Relaxed structures: HfTiAg

The crystal structure of HfTiAg was changed from I4mm to P4/nmm or P4/mmm. The composition was held, and the atoms and the lattice relaxed within each structure's symmetry.

HfTiAg (I4mm), relaxed in r2SCAN (VASP):
{"group": "I4mm", "cell": {"a": 3.099, "c": 11.697}, "sites": [["Ag", "2a", 0, 0, 0.3297], ["Hf", "2a", 0, 0, 0.0082], ["Ti", "2a", 0, 0, 0.6732]]}

HfTiAg (P4/nmm), relaxed in r2SCAN (VASP):
{"group": "P4/nmm", "origin": 2, "cell": {"a": 3.234, "c": 10.751}, "sites": [["Ag", "2c", 0.25, 0.25, 0.5772], ["Hf", "2c", 0.25, 0.25, 0.8958], ["Ti", "2c", 0.25, 0.25, 0.2766]]}

HfTiAg (P4/nmm), relaxed in PBEsol (VASP):
{"group": "P4/nmm", "origin": 2, "cell": {"a": 3.212, "c": 10.519}, "sites": [["Ag", "2c", 0.25, 0.25, 0.5774], ["Hf", "2c", 0.25, 0.25, 0.8975], ["Ti", "2c", 0.25, 0.25, 0.2758]]}

HfTiAg (P4/mmm), relaxed in PBEsol (VASP):
{"group": "P4/mmm", "cell": {"a": 3.069, "c": 11.599}, "sites": [["Ag", "1a", 0, 0, 0], ["Ag", "1d", 0.5, 0.5, 0.5], ["Hf", "2g", 0, 0, 0.3239], ["Ti", "2h", 0.5, 0.5, 0.1588]]}
